Relaxed structures: Ta2NbP3

Films of Ta2NbP3 with (10-10) faces were cut to different thicknesses. Each has the bulk's composition, and bare surfaces. Indices refer to the conventional cell of the ordered crystal (R32). On the hexagonal axes of the simpler crystal in which Nb and Ta aren't told apart, (10-10) is of the type {11-20}. The in-plane lattice was held at the bulk's, and all atoms relaxed.

Ta2NbP3 (R32), relaxed in r2SCAN:
{"group": "R32", "cell": {"a": 5.752, "c": 9.96}, "sites": [["Nb", "3b", 0, 0, 0.5], ["P", "9d", 0, 0.6673, 0], ["Ta", "6c", 0, 0, 0.1667]]}

Ta2NbP3 (R32), relaxed in PBEsol:
{"group": "R32", "cell": {"a": 5.689, "c": 9.958}, "sites": [["Nb", "3b", 0, 0, 0.5], ["P", "9d", 0, 0.6669, 0], ["Ta", "6c", 0, 0, 0.1667]]}

The (10-10) surface of Ta2NbP3 (R32), 4.9 Å film, relaxed in r2SCAN:
18
Lattice="5.7523 0 0 0 9.9615 0 0 0 16.2869" pbc="T T F"
P 4.837 3.319 6.264
P 4.811 6.711 6.283
P 4.823 9.908 6.295
Ta 3.079 1.629 6.82
Nb 2.906 8.311 6.751
Ta 3.127 5.009 6.871
Nb 5.557 1.66 8.143
P 1.76 3.306 8.079
P 1.722 6.641 8.143
Ta 5.533 8.323 8.09
P 1.76 0.015 8.208
Ta 5.533 4.959 8.197
Ta 3.127 8.273 9.416
Ta 3.079 1.691 9.467
Nb 2.906 4.971 9.536
P 4.837 0.001 10.023
P 4.823 3.374 9.992
P 4.811 6.571 10.003

The (10-10) surface of Ta2NbP3 (R32), 4.9 Å film, relaxed in PBEsol:
18
Lattice="5.6893 0 0 0 9.9583 0 0 0 16.2869" pbc="T T F"
P 4.795 3.314 6.303
P 4.764 6.705 6.329
P 4.771 9.905 6.342
Ta 3.025 1.637 6.819
Nb 2.873 8.302 6.757
Ta 3.061 4.999 6.865
Nb 5.513 1.66 8.143
P 1.741 3.303 8.098
P 1.718 6.639 8.143
Ta 5.492 8.311 8.115
P 1.741 0.016 8.189
Ta 5.492 4.966 8.172
Ta 3.061 8.279 9.422
Ta 3.025 1.682 9.468
Nb 2.873 4.975 9.529
P 4.771 3.373 9.945
P 4.795 0.006 9.984
P 4.764 6.573 9.958

The (10-10) surface of Ta2NbP3 (R32), 6.6 Å film, relaxed in r2SCAN:
24
Lattice="5.7523 0 0 0 9.9615 0 0 0 17.9294" pbc="T T F"
P 4.786 3.33 6.303
P 4.779 6.666 6.339
P 4.777 9.928 6.323
Nb 2.962 8.301 6.73
Ta 3.085 1.654 6.906
Ta 3.07 4.988 6.89
Nb 5.695 1.645 8.08
Ta 5.691 4.998 8.087
Ta 5.675 8.301 8.087
P 1.827 3.324 8.164
P 1.832 6.67 8.168
P 1.838 9.929 8.171
Ta 2.814 1.643 9.842
P 4.703 3.317 9.765
Nb 2.819 4.996 9.849
P 4.714 6.674 9.758
Ta 2.799 8.301 9.842
P 4.708 9.932 9.761
Ta 0.194 1.653 11.04
Ta 0.209 4.987 11.023
Nb 0.086 8.301 11.199
P 1.91 3.311 11.627
P 1.901 6.675 11.606
P 1.903 9.936 11.591

The (10-10) surface of Ta2NbP3 (R32), 6.6 Å film, relaxed in PBEsol:
24
Lattice="5.6893 0 0 0 9.9583 0 0 0 17.9294" pbc="T T F"
P 4.729 3.324 6.453
P 4.705 6.654 6.457
P 4.702 9.938 6.451
Nb 2.904 8.298 6.678
Ta 2.964 1.666 6.769
Ta 2.959 4.974 6.761
Nb 5.659 1.646 8.111
Ta 5.656 4.993 8.116
Ta 5.653 8.299 8.112
P 1.853 3.323 8.175
P 1.864 6.655 8.165
P 1.867 9.939 8.167
Ta 2.811 1.646 9.813
P 4.698 3.316 9.754
Nb 2.814 4.993 9.818
P 4.711 6.658 9.763
Ta 2.809 8.298 9.818
P 4.708 9.942 9.764
Ta 0.114 1.665 11.168
Ta 0.12 4.973 11.16
Nb 0.059 8.299 11.252
P 1.884 3.315 11.476
P 1.858 6.659 11.478
P 1.86 9.943 11.472

The (10-10) surface of Ta2NbP3 (R32), 8.2 Å film, relaxed in r2SCAN:
30
Lattice="5.7523 0 0 0 9.9615 0 0 0 19.5718" pbc="T T F"
P 4.789 3.325 6.382
P 4.783 6.668 6.416
P 4.765 9.931 6.412
Ta 3.028 1.66 6.749
Nb 2.952 8.296 6.668
Ta 3.035 4.987 6.754
Nb 5.708 1.655 8.103
P 1.858 3.323 8.129
Ta 5.697 4.984 8.113
P 1.855 6.648 8.147
Ta 5.709 8.303 8.12
P 1.866 9.952 8.145
P 4.786 0 9.786
Ta 2.863 1.657 9.775
P 4.789 3.313 9.783
Nb 2.866 4.981 9.786
P 4.789 6.648 9.789
Ta 2.863 8.305 9.797
P 1.866 0.01 11.426
P 1.855 3.313 11.424
P 1.858 6.638 11.443
Ta 5.709 1.659 11.452
Ta 5.697 4.977 11.459
Nb 5.708 8.306 11.469
Ta 3.035 4.975 12.818
Ta 3.028 8.301 12.823
Nb 2.952 1.666 12.903
P 4.765 0.031 13.16
P 4.783 3.294 13.156
P 4.789 6.637 13.19

The (10-10) surface of Ta2NbP3 (R32), 8.2 Å film, relaxed in PBEsol:
30
Lattice="5.6893 0 0 0 9.9583 0 0 0 19.5718" pbc="T T F"
P 4.733 3.322 6.455
P 4.718 6.656 6.472
P 4.706 9.939 6.476
Ta 2.962 1.666 6.731
Ta 2.965 4.976 6.735
Nb 2.909 8.296 6.67
Nb 5.655 1.655 8.126
Ta 5.647 4.983 8.131
Ta 5.653 8.299 8.135
P 1.853 3.321 8.158
P 1.855 6.646 8.16
P 1.861 9.95 8.159
P 4.743 0 9.786
Ta 2.842 1.656 9.781
P 4.741 3.315 9.783
Nb 2.843 4.979 9.786
P 4.741 6.643 9.788
Ta 2.842 8.303 9.791
P 1.861 0.008 11.413
Ta 5.653 1.659 11.436
P 1.855 3.313 11.412
Ta 5.647 4.976 11.441
P 1.853 6.638 11.414
Nb 5.655 8.303 11.445
Ta 2.965 4.982 12.837
Ta 2.962 8.292 12.841
Nb 2.909 1.662 12.902
P 4.706 0.019 13.096
P 4.718 3.302 13.1
P 4.733 6.637 13.116

The (10-10) surface of Ta2NbP3 (R32), 9.9 Å film, relaxed in r2SCAN:
36
Lattice="5.7523 0 0 0 9.9615 0 0 0 21.2143" pbc="T T F"
P 4.796 3.32 6.364
P 4.789 6.675 6.39
P 4.778 9.927 6.393
Ta 3.051 4.988 6.742
Nb 2.955 8.299 6.653
Ta 3.041 1.657 6.757
Nb 5.704 1.655 8.094
P 1.852 3.328 8.115
Ta 5.694 4.985 8.091
P 1.852 6.65 8.134
Ta 5.706 8.304 8.109
P 1.86 9.946 8.143
P 4.779 -0.001 9.793
Ta 2.871 1.658 9.772
P 4.786 3.321 9.786
Nb 2.868 4.985 9.774
P 4.784 6.641 9.783
Ta 2.862 8.299 9.783
P 1.91 -0.001 11.429
Ta 5.747 1.663 11.442
P 1.903 3.321 11.421
Ta 5.738 4.983 11.431
P 1.908 6.641 11.431
Nb 5.744 8.296 11.44
Nb 2.827 1.666 13.12
P 4.736 3.336 13.071
Ta 2.83 4.978 13.105
P 4.728 6.632 13.08
Ta 2.818 8.297 13.123
P 4.728 9.954 13.1
Ta 0.165 1.664 14.457
Ta 0.175 8.294 14.473
Nb 0.079 4.983 14.561
P 1.902 3.355 14.822
P 1.913 6.607 14.824
P 1.92 0 14.851

The (10-10) surface of Ta2NbP3 (R32), 9.9 Å film, relaxed in PBEsol:
36
Lattice="5.6893 0 0 0 9.9583 0 0 0 21.2143" pbc="T T F"
P 4.733 3.319 6.465
P 4.709 6.656 6.475
P 4.706 9.942 6.48
Ta 2.957 1.668 6.728
Ta 2.959 4.97 6.718
Nb 2.907 8.3 6.656
Nb 5.657 1.655 8.127
Ta 5.651 4.984 8.123
Ta 5.655 8.3 8.132
P 1.855 3.323 8.163
P 1.86 6.647 8.157
P 1.864 9.947 8.164
Ta 2.849 1.656 9.792
P 4.74 3.32 9.788
Nb 2.846 4.984 9.792
P 4.741 6.64 9.788
Ta 2.844 8.298 9.796
P 4.74 9.956 9.793
P 1.895 -0.001 11.426
Ta 0.004 1.663 11.423
P 1.895 3.321 11.421
Ta 5.689 4.98 11.418
P 1.896 6.638 11.426
Nb 0.001 8.294 11.423
Nb 2.813 1.664 13.087
P 4.709 3.331 13.05
Ta 2.81 4.978 13.082
P 4.705 6.631 13.057
Ta 2.806 8.294 13.092
P 4.699 9.955 13.052
Ta 0.113 1.651 14.486
Ta 0.115 8.308 14.496
Nb 0.062 4.978 14.558
P 1.888 0.001 14.75
P 1.861 3.336 14.735
P 1.864 6.622 14.74
